Ta3V3Se4 (Amm2)

This crystal was derived from Nb3Se2 (I4/mmm) by replacing Nb by Ta, then replacing 50% of the Ta by V in an ordered pattern.

Method
The geometry is from r2SCAN+rVV10 (500 eV cutoff) under symmetry constraints. Single-point runs followed with the hybrid HSE06. Values from rVV10 follow a separate relaxation.

Computing times, on virtual CPUs of a shared Intel Xeon server
Method | k-points | One run
r2SCAN+rVV10 | 6×6×6 | 2.4 min on 1 CPU
rVV10 | 6×6×6 | 2.3 min on 1 CPU
r2SCAN | 6×6×6 | 2.2 min on 1 CPU
HSE06 | 6×6×6 | 2.4 min on 8 CPUs
HISS | 6×6×6 | 3.4 min on 8 CPUs
PBEsol+DMFT (w2dynamics) | 8×8×8 | not given
One run is the wall time to compute the 10-atom cell from scratch, at fixed geometry with those k-points, plus any analysis of its bands, orbitals and charges, which differs between methods. DMFT's k-points and times are for primitive cells, which can have fewer atoms, and one run covers its bands and all the iterations of its loop.

HSE06 tends to make a metal's bands too wide and its moments too large, so a GGA is often nearer to measurement. The density of states is a broadened average over interpolated bands, and can be 20% or more from the value at the Fermi level itself.

Structure
data_Ta3V3Se4
_symmetry_space_group_name_H-M 'Amm2'
_symmetry_Int_Tables_number 38
_cell_length_a 4.622
_cell_length_b 4.622
_cell_length_c 16.756
_cell_angle_alpha 90
_cell_angle_beta 90
_cell_angle_gamma 90
loop_
_atom_site_label
_atom_site_fract_x
_atom_site_fract_y
_atom_site_fract_z
Se1 0 0 0.8356
Se2 0.5 0 0.3357
Se3 0.5 0 0.6616
Se4 0 0 0.1615
Ta1 0 0 0.0018
Ta2 0.5 0 0.5018
V1 0 0 0.5932
V2 0.5 0 0.095
V3 0.5 0 0.9082
Ta3 0 0 0.4057

Stability
At 0 K, r2SCAN+rVV10 finds no imaginary vibration at the zone centre. Its r2SCAN+rVV10 energy of mixing from Ta3Se2 and V3Se2 in the I4/mmm structure is +21 meV/atom.

Properties
Property | r2SCAN+rVV10 | HSE06 | rVV10
Formation energy (eV/atom) | −0.574 | n/a | −0.418
Volume per atom (Å³) | 17.90 | n/a | 18.70
Bulk modulus (GPa) | n/a | n/a | 72
Density of states within 0.4 eV of E_F (states/eV per atom) | 0.78 | 0.61 | 0.86
Shear modulus (GPa) | n/a | n/a | 36

It has no band gap in r2SCAN+rVV10, and the states at the Fermi level are mainly V d. It has none in HSE06 or HISS either. Dynamical mean-field theory (PBEsol+DMFT in w2dynamics; U = 4.9 eV and J = 0.64 eV on V d; a static U of 3 eV on Se p) describes the paramagnet at 600 K. Such results depend on U and J, and some true Mott insulators stay metals. The paramagnet is a Fermi liquid. It has a mass enhancement of 1.3 and no large unscreened d moment.